Relaxed structures: GaSe

In a sheet of GaSe, one Ga atom in 18 was replaced by Fe or Zn. All runs used one cell of 36 atoms, in which the atoms and the in-plane lattice relaxed.

Fe substituting for Ga in a sheet of GaSe, 1 in 18, spin-polarized, relaxed in PBEsol (GPAW):
36
Lattice="11.2996 0 0 -5.6498 9.7857 0 0 0 17.8184" pbc="T T F"
Se 3.773 2.178 6.515
Se 7.526 2.178 6.515
Se -1.875 5.441 6.49
Se 1.875 5.441 6.49
Se 5.65 5.429 6.515
Se 0 8.689 6.49
Se 0 2.191 6.66
Se -3.752 8.69 6.66
Se 3.752 8.69 6.66
Fe 0 0 7.427
Ga 3.822 0.018 7.71
Ga 7.478 0.018 7.71
Ga 1.926 3.301 7.71
Ga 5.65 3.262 7.702
Ga 9.373 3.301 7.71
Ga 0 6.524 7.69
Ga 3.755 6.467 7.71
Ga 7.545 6.467 7.71
Ga 0 0 9.858
Ga 3.809 0.012 10.146
Ga 7.491 0.012 10.146
Ga 1.914 3.293 10.146
Ga 9.385 3.293 10.146
Ga 0 6.524 10.144
Ga 3.756 6.481 10.146
Ga 7.544 6.481 10.146
Ga 5.65 3.262 10.151
Se 0 2.122 11.171
Se -3.812 8.725 11.171
Se 3.812 8.725 11.171
Se 3.773 2.178 11.34
Se 7.527 2.178 11.34
Se 5.65 5.429 11.34
Se -1.87 5.444 11.359
Se 1.87 5.444 11.359
Se 0 8.683 11.359
